Relaxed structures: W4SeTe7

In W4SeTe7, every W atom was replaced by Zr, Sn or Re. Each began in the structure of W4SeTe7, and the atoms and the lattice relaxed within its symmetry.

W4SeTe7 (P3m1), relaxed in LDA (SIESTA):
{"group": "P3m1", "cell": {"a": 3.472, "c": 27.211}, "sites": [["Se", "1a", 0, 0, 0.8098], ["Te", "1a", 0, 0, 0.3087], ["Te", "1a", 0, 0, 0.4436], ["Te", "1a", 0, 0, 0.9366], ["Te", "1b", "1/3", "2/3", 0.0554], ["Te", "1b", "1/3", "2/3", 0.1902], ["Te", "1b", "1/3", "2/3", 0.562], ["Te", "1b", "1/3", "2/3", 0.6968], ["W", "1a", 0, 0, 0.1228], ["W", "1a", 0, 0, 0.6293], ["W", "1b", "1/3", "2/3", 0.3761], ["W", "1b", "1/3", "2/3", 0.8688]]}

Zr4SeTe7 (P3m1), relaxed in rev-vdW-DF2 (VASP):
{"group": "P3m1", "cell": {"a": 3.879, "c": 27.47}, "sites": [["Se", "1a", 0, 0, 0.8104], ["Te", "1a", 0, 0, 0.3082], ["Te", "1a", 0, 0, 0.4441], ["Te", "1a", 0, 0, 0.9369], ["Te", "1b", "1/3", "2/3", 0.0546], ["Te", "1b", "1/3", "2/3", 0.1905], ["Te", "1b", "1/3", "2/3", 0.5621], ["Te", "1b", "1/3", "2/3", 0.6979], ["Zr", "1a", 0, 0, 0.1225], ["Zr", "1a", 0, 0, 0.6301], ["Zr", "1b", "1/3", "2/3", 0.3762], ["Zr", "1b", "1/3", "2/3", 0.8664]]}

Zr4SeTe7 (P3m1), relaxed in LDA (SIESTA):
{"group": "P3m1", "cell": {"a": 3.826, "c": 26.77}, "sites": [["Se", "1a", 0, 0, 0.8091], ["Te", "1a", 0, 0, 0.3069], ["Te", "1a", 0, 0, 0.4455], ["Te", "1a", 0, 0, 0.938], ["Te", "1b", "1/3", "2/3", 0.0531], ["Te", "1b", "1/3", "2/3", 0.1917], ["Te", "1b", "1/3", "2/3", 0.561], ["Te", "1b", "1/3", "2/3", 0.6996], ["Zr", "1a", 0, 0, 0.1223], ["Zr", "1a", 0, 0, 0.6303], ["Zr", "1b", "1/3", "2/3", 0.3763], ["Zr", "1b", "1/3", "2/3", 0.8661]]}

Sn4SeTe7 (P3m1), unstable to distortion according to a learned potential, relaxed in rev-vdW-DF2 (VASP):
{"group": "P3m1", "cell": {"a": 4.138, "c": 24.965}, "sites": [["Se", "1a", 0, 0, 0.8041], ["Sn", "1a", 0, 0, 0.1229], ["Sn", "1a", 0, 0, 0.6298], ["Sn", "1b", "1/3", "2/3", 0.3758], ["Sn", "1b", "1/3", "2/3", 0.8683], ["Te", "1a", 0, 0, 0.3011], ["Te", "1a", 0, 0, 0.4572], ["Te", "1a", 0, 0, 0.9519], ["Te", "1b", "1/3", "2/3", 0.0413], ["Te", "1b", "1/3", "2/3", 0.1975], ["Te", "1b", "1/3", "2/3", 0.5473], ["Te", "1b", "1/3", "2/3", 0.7028]]}

Sn4SeTe7 (P3m1), unstable to distortion according to a learned potential, relaxed in LDA (SIESTA):
{"group": "P3m1", "cell": {"a": 4.093, "c": 24.581}, "sites": [["Se", "1a", 0, 0, 0.8015], ["Sn", "1a", 0, 0, 0.1227], ["Sn", "1a", 0, 0, 0.6303], ["Sn", "1b", "1/3", "2/3", 0.376], ["Sn", "1b", "1/3", "2/3", 0.8684], ["Te", "1a", 0, 0, 0.2994], ["Te", "1a", 0, 0, 0.456], ["Te", "1a", 0, 0, 0.9498], ["Te", "1b", "1/3", "2/3", 0.0426], ["Te", "1b", "1/3", "2/3", 0.1991], ["Te", "1b", "1/3", "2/3", 0.5493], ["Te", "1b", "1/3", "2/3", 0.705]]}

Re4SeTe7 (P3m1), unstable to distortion according to a learned potential, relaxed in LDA (SIESTA):
{"group": "P3m1", "cell": {"a": 3.556, "c": 26.016}, "sites": [["Re", "1a", 0, 0, 0.1225], ["Re", "1a", 0, 0, 0.6296], ["Re", "1b", "1/3", "2/3", 0.3762], ["Re", "1b", "1/3", "2/3", 0.8683], ["Se", "1a", 0, 0, 0.8112], ["Te", "1a", 0, 0, 0.3094], ["Te", "1a", 0, 0, 0.443], ["Te", "1a", 0, 0, 0.9356], ["Te", "1b", "1/3", "2/3", 0.0558], ["Te", "1b", "1/3", "2/3", 0.1893], ["Te", "1b", "1/3", "2/3", 0.5628], ["Te", "1b", "1/3", "2/3", 0.6963]]}

Sn4SeTe7 (P3m1), held on the lattice of W4SeTe7, relaxed in rev-vdW-DF2 (VASP):
{"group": "P3m1", "cell": {"a": 3.506, "c": 27.979}, "sites": [["Se", "1a", 0, 0, 0.8006], ["Sn", "1a", 0, 0, 0.1206], ["Sn", "1a", 0, 0, 0.632], ["Sn", "1b", "1/3", "2/3", 0.3765], ["Sn", "1b", "1/3", "2/3", 0.8648], ["Te", "1a", 0, 0, 0.2947], ["Te", "1a", 0, 0, 0.4584], ["Te", "1a", 0, 0, 0.9505], ["Te", "1b", "1/3", "2/3", 0.037], ["Te", "1b", "1/3", "2/3", 0.2021], ["Te", "1b", "1/3", "2/3", 0.5495], ["Te", "1b", "1/3", "2/3", 0.7135]]}

Sn4SeTe7 (P3m1), held on the lattice of W4SeTe7, relaxed in LDA (SIESTA):
{"group": "P3m1", "cell": {"a": 3.471, "c": 27.204}, "sites": [["Se", "1a", 0, 0, 0.7989], ["Sn", "1a", 0, 0, 0.1217], ["Sn", "1a", 0, 0, 0.6317], ["Sn", "1b", "1/3", "2/3", 0.3762], ["Sn", "1b", "1/3", "2/3", 0.8651], ["Te", "1a", 0, 0, 0.2941], ["Te", "1a", 0, 0, 0.4587], ["Te", "1a", 0, 0, 0.9502], ["Te", "1b", "1/3", "2/3", 0.0382], ["Te", "1b", "1/3", "2/3", 0.2033], ["Te", "1b", "1/3", "2/3", 0.5487], ["Te", "1b", "1/3", "2/3", 0.7133]]}
